Relaxed structures: Ba2Au3Zn4Sn

In Ba2Au3Zn4Sn, one Zn atom in 12 (site 2 of 3) was replaced by Cu, Ag or Cd. All runs used one cell of 30 atoms, in which the atoms and the lattice relaxed.

Ba2Au3Zn4Sn (C222), relaxed in r2SCAN:
{"group": "C222", "cell": {"a": 6.537, "b": 6.558, "c": 10.84}, "sites": [["Au", "2a", 0, 0, 0], ["Au", "4k", 0.25, 0.25, 0.3811], ["Ba", "4k", 0.25, 0.25, 0.7448], ["Sn", "2b", 0, 0.5, 0], ["Zn", "2c", 0, 0.5, 0.5], ["Zn", "2d", 0, 0, 0.5], ["Zn", "4k", 0.25, 0.25, 0.137]]}

Ba2Au3Zn4Sn (C222), relaxed in PBEsol:
{"group": "C222", "cell": {"a": 6.366, "b": 6.391, "c": 11.016}, "sites": [["Au", "2a", 0, 0, 0], ["Au", "4k", 0.25, 0.25, 0.6225], ["Ba", "4k", 0.25, 0.25, 0.2567], ["Sn", "2b", 0, 0.5, 0], ["Zn", "2c", 0, 0.5, 0.5], ["Zn", "2d", 0, 0, 0.5], ["Zn", "4k", 0.25, 0.25, 0.8603]]}

Ba2Au3Zn4Sn (C222), relaxed in r2SCAN+rVV10:
{"group": "C222", "cell": {"a": 6.476, "b": 6.494, "c": 10.828}, "sites": [["Au", "2a", 0, 0, 0], ["Au", "4k", 0.25, 0.25, 0.3804], ["Ba", "4k", 0.25, 0.25, 0.7444], ["Sn", "2b", 0, 0.5, 0], ["Zn", "2c", 0, 0.5, 0.5], ["Zn", "2d", 0, 0, 0.5], ["Zn", "4k", 0.25, 0.25, 0.1376]]}

Ba2Au3Zn4Sn (C222), relaxed in HSE06:
{"group": "C222", "cell": {"a": 6.598, "b": 6.622, "c": 10.883}, "sites": [["Au", "2a", 0, 0, 0], ["Au", "4k", 0.25, 0.25, 0.3809], ["Ba", "4k", 0.25, 0.25, 0.7469], ["Sn", "2b", 0, 0.5, 0], ["Zn", "2c", 0, 0.5, 0.5], ["Zn", "2d", 0, 0, 0.5], ["Zn", "4k", 0.25, 0.25, 0.1374]]}

Cu substituting for Zn (site 2 of 3) in Ba2Au3Zn4Sn (C222), 1 in 12, relaxed in r2SCAN:
{"group": "C222", "cell": {"a": 6.545, "b": 19.555, "c": 10.831}, "sites": [["Au", "2a", 0, 0, 0], ["Au", "4g", 0, 0.3323, 0], ["Au", "4k", 0.25, 0.25, 0.3832], ["Au", "8l", 0.2496, 0.4172, 0.6202], ["Ba", "4k", 0.25, 0.25, 0.7427], ["Ba", "8l", 0.2472, 0.0823, 0.2568], ["Cu", "2d", 0, 0, 0.5], ["Sn", "2b", 0, 0.5, 0], ["Sn", "4g", 0, 0.1678, 0], ["Zn", "2c", 0, 0.5, 0.5], ["Zn", "4h", 0, 0.1648, 0.5], ["Zn", "4h", 0, 0.3344, 0.5], ["Zn", "4k", 0.25, 0.25, 0.1394], ["Zn", "8l", 0.2487, 0.4161, 0.8642]]}

Cu substituting for Zn (site 2 of 3) in Ba2Au3Zn4Sn (C222), 1 in 12, relaxed in PBEsol:
{"group": "C222", "cell": {"a": 6.313, "b": 19.142, "c": 11.053}, "sites": [["Au", "2a", 0, 0, 0], ["Au", "4g", 0, 0.3314, 0], ["Au", "4k", 0.25, 0.25, 0.3813], ["Au", "8l", 0.25, 0.0821, 0.625], ["Ba", "4k", 0.25, 0.25, 0.7394], ["Ba", "8l", 0.2478, 0.0824, 0.2573], ["Cu", "2d", 0, 0, 0.5], ["Sn", "2b", 0, 0.5, 0], ["Sn", "4g", 0, 0.1688, 0], ["Zn", "2c", 0, 0.5, 0.5], ["Zn", "4h", 0, 0.1635, 0.5], ["Zn", "4h", 0, 0.3354, 0.5], ["Zn", "4k", 0.25, 0.25, 0.1443], ["Zn", "8l", 0.248, 0.4155, 0.8617]]}

Cu substituting for Zn (site 2 of 3) in Ba2Au3Zn4Sn (C222), 1 in 12, relaxed in r2SCAN+rVV10:
{"group": "C222", "cell": {"a": 6.452, "b": 19.351, "c": 10.881}, "sites": [["Au", "2a", 0, 0, 0], ["Au", "4g", 0, 0.3311, 0], ["Au", "4k", 0.25, 0.25, 0.3845], ["Au", "8l", 0.2496, 0.4178, 0.6226], ["Ba", "4k", 0.25, 0.25, 0.7403], ["Ba", "8l", 0.2473, 0.0823, 0.2563], ["Cu", "2d", 0, 0, 0.5], ["Sn", "2b", 0, 0.5, 0], ["Sn", "4g", 0, 0.169, 0], ["Zn", "2c", 0, 0.5, 0.5], ["Zn", "4h", 0, 0.1635, 0.5], ["Zn", "4h", 0, 0.3356, 0.5], ["Zn", "4k", 0.25, 0.25, 0.1431], ["Zn", "8l", 0.2478, 0.4154, 0.864]]}

Cu substituting for Zn (site 2 of 3) in Ba2Au3Zn4Sn (C222), 1 in 12, relaxed in HSE06:
{"group": "C222", "cell": {"a": 6.595, "b": 19.717, "c": 10.914}, "sites": [["Au", "2a", 0, 0, 0], ["Au", "4g", 0, 0.3326, 0], ["Au", "4k", 0.25, 0.25, 0.3816], ["Au", "8l", 0.2487, 0.4167, 0.621], ["Ba", "4k", 0.25, 0.25, 0.7455], ["Ba", "8l", 0.247, 0.0823, 0.2553], ["Cu", "2d", 0, 0, 0.5], ["Sn", "2b", 0, 0.5, 0], ["Sn", "4g", 0, 0.1676, 0], ["Zn", "2c", 0, 0.5, 0.5], ["Zn", "4h", 0, 0.1652, 0.5], ["Zn", "4h", 0, 0.3338, 0.5], ["Zn", "4k", 0.25, 0.25, 0.139], ["Zn", "8l", 0.2488, 0.4163, 0.8639]]}

Ag substituting for Zn (site 2 of 3) in Ba2Au3Zn4Sn (C222), 1 in 12, relaxed in r2SCAN:
{"group": "C222", "cell": {"a": 6.557, "b": 19.62, "c": 10.903}, "sites": [["Ag", "2d", 0, 0, 0.5], ["Au", "2a", 0, 0, 0], ["Au", "4g", 0, 0.3312, 0], ["Au", "4k", 0.25, 0.25, 0.3812], ["Au", "8l", 0.2367, 0.413, 0.6261], ["Ba", "4k", 0.25, 0.25, 0.7446], ["Ba", "8l", 0.2463, 0.0825, 0.2545], ["Sn", "2b", 0, 0.5, 0], ["Sn", "4g", 0, 0.1684, 0], ["Zn", "2c", 0, 0.5, 0.5], ["Zn", "4h", 0, 0.1647, 0.5], ["Zn", "4h", 0, 0.3317, 0.5], ["Zn", "4k", 0.25, 0.25, 0.1394], ["Zn", "8l", 0.2472, 0.4156, 0.8673]]}

Ag substituting for Zn (site 2 of 3) in Ba2Au3Zn4Sn (C222), 1 in 12, relaxed in PBEsol:
{"group": "C222", "cell": {"a": 6.34, "b": 19.101, "c": 11.15}, "sites": [["Ag", "2d", 0, 0, 0.5], ["Au", "2a", 0, 0, 0], ["Au", "4g", 0, 0.3317, 0], ["Au", "4k", 0.25, 0.25, 0.3763], ["Au", "8l", 0.2375, 0.4133, 0.6296], ["Ba", "4k", 0.25, 0.25, 0.744], ["Ba", "8l", 0.2455, 0.0824, 0.2563], ["Sn", "2b", 0, 0.5, 0], ["Sn", "4g", 0, 0.1678, 0], ["Zn", "2c", 0, 0.5, 0.5], ["Zn", "4h", 0, 0.1645, 0.5], ["Zn", "4h", 0, 0.3314, 0.5], ["Zn", "4k", 0.25, 0.25, 0.1414], ["Zn", "8l", 0.2464, 0.4157, 0.8633]]}

Ag substituting for Zn (site 2 of 3) in Ba2Au3Zn4Sn (C222), 1 in 12, relaxed in r2SCAN+rVV10:
{"group": "C222", "cell": {"a": 6.487, "b": 19.437, "c": 10.898}, "sites": [["Ag", "2d", 0, 0, 0.5], ["Au", "2a", 0, 0, 0], ["Au", "4g", 0, 0.3309, 0], ["Au", "4k", 0.25, 0.25, 0.3811], ["Au", "8l", 0.2367, 0.4133, 0.6273], ["Ba", "4k", 0.25, 0.25, 0.7436], ["Ba", "8l", 0.2457, 0.0824, 0.2544], ["Sn", "2b", 0, 0.5, 0], ["Sn", "4g", 0, 0.1688, 0], ["Zn", "2c", 0, 0.5, 0.5], ["Zn", "4h", 0, 0.1641, 0.5], ["Zn", "4h", 0, 0.3321, 0.5], ["Zn", "4k", 0.25, 0.25, 0.1408], ["Zn", "8l", 0.2467, 0.4153, 0.8669]]}

Ag substituting for Zn (site 2 of 3) in Ba2Au3Zn4Sn (C222), 1 in 12, relaxed in HSE06:
{"group": "C222", "cell": {"a": 6.599, "b": 19.773, "c": 10.999}, "sites": [["Ag", "2d", 0, 0, 0.5], ["Au", "2a", 0, 0, 0], ["Au", "4g", 0, 0.3292, 0], ["Au", "4k", 0.25, 0.25, 0.3835], ["Au", "8l", 0.2372, 0.4137, 0.6287], ["Ba", "4k", 0.25, 0.25, 0.7439], ["Ba", "8l", 0.246, 0.0823, 0.251], ["Sn", "2b", 0, 0.5, 0], ["Sn", "4g", 0, 0.1702, 0], ["Zn", "2c", 0, 0.5, 0.5], ["Zn", "4h", 0, 0.1631, 0.5], ["Zn", "4h", 0, 0.3334, 0.5], ["Zn", "4k", 0.25, 0.25, 0.1431], ["Zn", "8l", 0.246, 0.4146, 0.869]]}

Cd substituting for Zn (site 2 of 3) in Ba2Au3Zn4Sn (C222), 1 in 12, relaxed in r2SCAN:
{"group": "C222", "cell": {"a": 6.577, "b": 19.67, "c": 10.903}, "sites": [["Au", "2a", 0, 0, 0], ["Au", "4g", 0, 0.3334, 0], ["Au", "4k", 0.25, 0.25, 0.3774], ["Au", "8l", 0.2376, 0.4123, 0.6237], ["Ba", "4k", 0.25, 0.25, 0.748], ["Ba", "8l", 0.2492, 0.4159, 0.2527], ["Cd", "2d", 0, 0, 0.5], ["Sn", "2b", 0, 0.5, 0], ["Sn", "4g", 0, 0.1665, 0], ["Zn", "2c", 0, 0.5, 0.5], ["Zn", "4h", 0, 0.1674, 0.5], ["Zn", "4h", 0, 0.3299, 0.5], ["Zn", "4k", 0.25, 0.25, 0.135], ["Zn", "8l", 0.2496, 0.4167, 0.865]]}

Cd substituting for Zn (site 2 of 3) in Ba2Au3Zn4Sn (C222), 1 in 12, relaxed in PBEsol:
{"group": "C222", "cell": {"a": 6.36, "b": 19.201, "c": 11.129}, "sites": [["Au", "2a", 0, 0, 0], ["Au", "4g", 0, 0.3327, 0], ["Au", "4k", 0.25, 0.25, 0.3746], ["Au", "8l", 0.2381, 0.4126, 0.6283], ["Ba", "4k", 0.25, 0.25, 0.7455], ["Ba", "8l", 0.2489, 0.0837, 0.2539], ["Cd", "2d", 0, 0, 0.5], ["Sn", "2b", 0, 0.5, 0], ["Sn", "4g", 0, 0.1671, 0], ["Zn", "2c", 0, 0.5, 0.5], ["Zn", "4h", 0, 0.1668, 0.5], ["Zn", "4h", 0, 0.3306, 0.5], ["Zn", "4k", 0.25, 0.25, 0.1391], ["Zn", "8l", 0.2486, 0.4163, 0.8627]]}

Cd substituting for Zn (site 2 of 3) in Ba2Au3Zn4Sn (C222), 1 in 12, relaxed in r2SCAN+rVV10:
{"group": "C222", "cell": {"a": 6.508, "b": 19.482, "c": 10.901}, "sites": [["Au", "2a", 0, 0, 0], ["Au", "4g", 0, 0.3328, 0], ["Au", "4k", 0.25, 0.25, 0.3775], ["Au", "8l", 0.2377, 0.4125, 0.6251], ["Ba", "4k", 0.25, 0.25, 0.7469], ["Ba", "8l", 0.25, 0.0839, 0.2528], ["Cd", "2d", 0, 0, 0.5], ["Sn", "2b", 0, 0.5, 0], ["Sn", "4g", 0, 0.1669, 0], ["Zn", "2c", 0, 0.5, 0.5], ["Zn", "4h", 0, 0.1669, 0.5], ["Zn", "4h", 0, 0.3303, 0.5], ["Zn", "4k", 0.25, 0.25, 0.1365], ["Zn", "8l", 0.2491, 0.4165, 0.8649]]}

Cd substituting for Zn (site 2 of 3) in Ba2Au3Zn4Sn (C222), 1 in 12, relaxed in HSE06:
{"group": "C222", "cell": {"a": 6.633, "b": 19.844, "c": 10.965}, "sites": [["Au", "2a", 0, 0, 0], ["Au", "4g", 0, 0.3326, 0], ["Au", "4k", 0.25, 0.25, 0.3786], ["Au", "8l", 0.2384, 0.4128, 0.6247], ["Ba", "4k", 0.25, 0.25, 0.7486], ["Ba", "8l", 0.2493, 0.4161, 0.25], ["Cd", "2d", 0, 0, 0.5], ["Sn", "2b", 0, 0.5, 0], ["Sn", "4g", 0, 0.1673, 0], ["Zn", "2c", 0, 0.5, 0.5], ["Zn", "4h", 0, 0.1665, 0.5], ["Zn", "4h", 0, 0.3309, 0.5], ["Zn", "4k", 0.25, 0.25, 0.137], ["Zn", "8l", 0.2492, 0.4163, 0.8653]]}
